Relaxed structures from a DFT study of Sn on Y's site in YF3 (Pnma)

They can include metastable forms and reference structures, such as a clean host or a free molecule. Learned potentials proposed many of the starting structures, and made any amorphous part.

A periodic cell (F72SnY23, charge -1), relaxed in DD-RSH-CAM:
96
Lattice="6.3732 -6.8609 4.3766 -6.3732 -6.8609 -4.3766 6.3732 0 -8.7532" pbc="T T T"
F 2.275 -6.481 -11.411
Y 2.368 -8.569 -10.67
F 1.031 -7.304 -9.283
F 3.053 -5.146 -9.126
Y 5.527 -8.582 -8.985
Y 5.528 -1.71 -8.985
Y 0.846 -5.146 -8.479
F 3.319 -8.554 -8.35
F 5.177 -10.649 -8.184
F 5.34 -6.421 -8.175
F 5.34 -3.87 -8.175
F -1.025 -6.439 -8.15
F 2.164 -10.73 -7.125
F 2.154 -6.423 -7.102
F 8.511 -6.432 -7.135
F 2.155 -3.868 -7.102
F 8.511 -3.86 -7.135
F 8.649 -10.672 -7.034
F 0.168 -8.595 -6.969
F 6.534 -8.565 -6.944
F 6.534 -1.727 -6.944
Y 4.047 -12.006 -6.814
Y 4.029 -5.147 -6.831
Y 2.351 -8.584 -6.303
Y 8.739 -8.584 -6.294
Y 2.349 -1.708 -6.303
F -0.135 -5.146 -6.138
F 6.209 -5.146 -6.141
F 6.091 -12.007 -5.989
F 4.202 -9.838 -5.966
F -2.142 -7.322 -6.006
F 4.22 -7.301 -6.01
F 4.22 -2.99 -6.011
F 4.202 -0.454 -5.966
F 1.053 -9.864 -4.925
F 7.404 -9.849 -4.905
F 1.059 -7.308 -4.94
F 7.412 -7.302 -4.919
F 9.338 -5.146 -4.864
F 1.059 -2.984 -4.94
F 7.412 -2.99 -4.919
F 3.016 -12.007 -4.765
F 3.041 -5.145 -4.795
F -3.079 -5.146 -4.727
Y -0.834 -8.579 -4.642
Y 5.535 -8.578 -4.633
Y 5.536 -1.713 -4.633
Y 0.834 -12.006 -4.087
Y 0.863 -5.146 -4.115
Y 7.228 -5.146 -4.118
F -3.002 -8.604 -3.964
F 3.353 -8.565 -3.954
F 9.693 -8.599 -3.973
F 3.353 -1.726 -3.954
F -1.066 -10.721 -3.901
F 5.349 -10.713 -3.773
F 11.551 -6.503 -3.807
F -0.969 -6.44 -3.809
F 5.343 -6.42 -3.831
F -0.969 -3.851 -3.809
F 5.343 -3.872 -3.831
F 2.169 -6.412 -2.752
F 2.17 -3.879 -2.752
F 2.165 -13.28 -2.702
F 2.165 -10.733 -2.702
F 8.538 -6.422 -2.748
F 0.195 -1.702 -2.65
F 0.195 -8.589 -2.65
F 6.541 -8.558 -2.592
Y -2.313 -5.146 -2.451
Y 4.046 -12.006 -2.424
Y 4.047 -5.147 -2.447
F -0.207 -12.007 -1.979
Y 2.346 -8.554 -1.926
Y 2.345 -1.737 -1.926
F -0.15 -5.146 -1.769
F 6.23 -5.146 -1.789
F -2.148 -9.85 -1.666
F 4.228 -7.294 -1.661
F 4.228 -2.998 -1.662
F 4.231 -9.831 -1.629
F -2.078 -7.319 -1.618
F -2.078 -2.972 -1.618
F 1.02 -7.249 -0.579
F 1.02 -3.043 -0.579
F 1.042 -9.702 -0.547
F 7.426 -7.288 -0.548
F 1.042 -0.588 -0.547
F 3.022 -5.146 -0.421
Y 5.54 -8.573 -0.267
Sn 0.904 -12.007 0.186
Y 0.832 -5.146 0.256
F 3.372 -8.549 0.413
F 5.307 -6.431 0.476
Y 4.012 -5.145 1.888
F 4.225 -7.302 2.711

A periodic cell (F72SnY23, charge -2, net moment 1 μB), relaxed in DD-RSH-CAM:
96
Lattice="6.3732 -6.8609 4.3766 -6.3732 -6.8609 -4.3766 6.3732 0 -8.7532" pbc="T T T"
F 2.33 -6.477 -11.429
Y 2.35 -8.54 -10.673
F 0.987 -7.268 -9.29
F 3.034 -5.138 -9.084
Y 5.498 -8.578 -8.969
Y 5.497 -1.698 -8.969
F 3.253 -8.497 -8.387
Y 0.783 -5.138 -8.441
F 4.982 -10.533 -8.186
F 5.317 -6.412 -8.167
F 5.317 -3.864 -8.167
F -1.077 -6.445 -8.076
F 2.152 -10.715 -7.171
F 8.702 -10.66 -7.052
F 2.121 -6.414 -7.094
F 8.486 -6.433 -7.139
F 2.121 -3.862 -7.094
F 8.486 -3.843 -7.139
F 0.146 -8.581 -6.978
Y 4.062 -11.999 -6.852
F 6.508 -8.557 -6.932
F 6.508 -1.719 -6.932
Y 3.995 -5.138 -6.845
Y 2.333 -8.585 -6.329
Y 8.723 -8.597 -6.296
Y 2.333 -1.69 -6.33
F 6.189 -5.138 -6.15
F -0.135 -5.138 -6.123
F -2.168 -7.318 -5.951
F 4.198 -7.291 -6.024
F 4.198 -2.984 -6.024
F 4.162 -9.812 -5.933
F 4.161 -0.463 -5.933
F 5.957 -11.999 -5.847
F 1.032 -9.861 -4.966
F 1.087 -7.32 -4.958
F 1.088 -2.956 -4.959
F 2.942 -11.999 -4.872
F 7.36 -9.869 -4.913
F 7.384 -7.305 -4.927
F 9.289 -5.138 -4.925
F 7.384 -2.97 -4.927
F 3.049 -5.138 -4.792
Y -0.829 -8.574 -4.628
Y 5.509 -8.58 -4.633
F -2.61 -5.136 -4.572
Y 5.509 -1.695 -4.633
Y 0.839 -11.999 -4.116
Y 0.882 -5.138 -4.131
Y 7.215 -5.138 -4.135
F -3.013 -8.614 -3.964
F 9.626 -8.64 -4.011
F -1.079 -10.714 -3.937
F 3.357 -8.523 -3.927
F 3.357 -1.753 -3.926
F 11.355 -6.603 -3.809
F 5.328 -6.411 -3.839
F 5.328 -3.865 -3.839
F 5.296 -10.692 -3.7
F -0.823 -6.499 -3.704
F -0.822 -3.776 -3.703
F 2.187 -13.315 -2.792
F 2.187 -10.682 -2.791
F 8.526 -6.422 -2.794
F 0.219 -8.637 -2.663
F 2.17 -6.399 -2.747
F 2.17 -3.877 -2.747
F 0.22 -1.638 -2.663
F 6.519 -8.555 -2.601
Y -2.267 -5.138 -2.407
Y 4.052 -5.138 -2.44
Y 3.993 -11.999 -2.335
F -0.241 -11.999 -2.038
Y 2.336 -8.541 -1.913
Y 2.336 -1.734 -1.913
F 6.232 -5.138 -1.815
F -2.169 -9.829 -1.708
F 4.225 -7.282 -1.665
F -0.137 -5.138 -1.706
F 4.225 -2.994 -1.665
F 4.206 -9.818 -1.575
F -2.056 -7.318 -1.604
F -2.055 -2.958 -1.604
F 7.406 -7.276 -0.59
F 1.004 -7.223 -0.584
F 1.003 -3.054 -0.584
F 1.012 -9.655 -0.522
F 1.012 -0.621 -0.522
F 3.016 -5.138 -0.409
Y 5.545 -8.562 -0.251
Sn 1.059 -11.999 -0.015
Y 0.816 -5.138 0.285
F 3.361 -8.523 0.413
F 5.294 -6.422 0.439
Y 3.991 -5.138 1.859
F 4.204 -7.307 2.668

A periodic cell (F72SnY23, charge -3), relaxed in DD-RSH-CAM:
96
Lattice="6.3732 -6.8609 4.3766 -6.3732 -6.8609 -4.3766 6.3732 0 -8.7532" pbc="T T T"
F 2.275 -6.54 -11.329
Y 2.365 -8.574 -10.648
F 0.944 -7.304 -9.302
F 3.046 -5.141 -9.102
Y 5.518 -8.451 -8.969
Y 5.514 -1.831 -8.97
Y 0.81 -5.141 -8.551
F 3.18 -8.421 -8.445
F 5.344 -6.377 -8.163
F 5.344 -3.904 -8.163
F -1.016 -6.436 -8.115
F 4.941 -10.144 -7.86
F 2.134 -10.718 -7.142
F 2.104 -6.403 -7.134
F 8.619 -6.402 -7.086
F 2.103 -3.88 -7.134
F 8.62 -3.879 -7.086
Y 4.077 -12.003 -7.042
F 8.649 -10.603 -6.952
F 0.123 -8.621 -6.988
F 6.575 -8.421 -6.923
Y 3.982 -5.14 -6.866
F 6.577 -1.856 -6.924
Y 2.307 -8.574 -6.373
Y 2.308 -1.706 -6.377
Y 8.738 -8.569 -6.273
F 4.179 -7.294 -6.068
F -0.137 -5.14 -6.124
F 6.189 -5.14 -6.133
F 4.179 -2.984 -6.07
F 5.987 -12.006 -6
F -2.118 -7.352 -5.994
F 4.027 -9.795 -5.758
F 4.02 -0.483 -5.745
F 1.054 -9.852 -4.974
F 1.062 -7.316 -4.996
F 1.064 -2.963 -4.996
F 7.313 -9.84 -4.93
F 7.382 -7.275 -4.885
F 7.382 -3.006 -4.886
F 3.035 -11.999 -4.832
F 3.014 -5.14 -4.824
F 9.289 -5.139 -4.78
F -2.774 -5.14 -4.729
Y -0.834 -8.591 -4.635
Y 5.481 -8.568 -4.638
Y 5.48 -1.712 -4.637
Y 0.928 -12.001 -4.245
F 9.546 -8.729 -4.075
Y 0.835 -5.14 -4.121
Y 7.172 -5.141 -4.106
F -3.02 -8.588 -3.974
F -1.055 -10.706 -3.9
F 3.378 -8.443 -3.852
F 5.283 -6.409 -3.864
F 5.283 -3.872 -3.864
F -0.908 -6.476 -3.78
F -0.907 -3.805 -3.782
F 3.381 -1.842 -3.845
F 5.355 -10.707 -3.742
F 11.293 -7.011 -3.477
F 2.246 -13.321 -2.778
F 2.248 -10.681 -2.778
F 2.133 -6.414 -2.78
F 8.508 -6.424 -2.767
F 2.131 -3.869 -2.778
F 0.258 -8.555 -2.706
F 0.258 -1.726 -2.705
F 6.496 -8.522 -2.614
Y -2.401 -5.141 -2.546
Y 3.984 -5.14 -2.467
Y 4.048 -12.001 -2.424
F 0.119 -11.995 -2.259
Y 2.355 -8.558 -1.893
F 6.221 -5.14 -1.873
Y 2.355 -1.724 -1.893
F -0.172 -5.141 -1.735
F -2.029 -2.999 -1.65
F -2.079 -9.794 -1.622
F 4.257 -9.789 -1.619
F -2.032 -7.284 -1.648
F 4.217 -7.25 -1.637
F 4.216 -3.031 -1.636
F 0.906 -9.656 -0.594
F 7.427 -7.289 -0.6
F 2.925 -5.141 -0.559
F 0.904 -0.623 -0.593
F 1.058 -7.211 -0.548
F 1.058 -3.069 -0.548
Y 5.54 -8.551 -0.258
Sn 0.469 -12.005 -0.096
Y 0.911 -5.14 0.306
F 3.353 -8.554 0.402
F 5.321 -6.437 0.48
Y 4.242 -5.142 2.145
F 4.292 -7.352 2.753
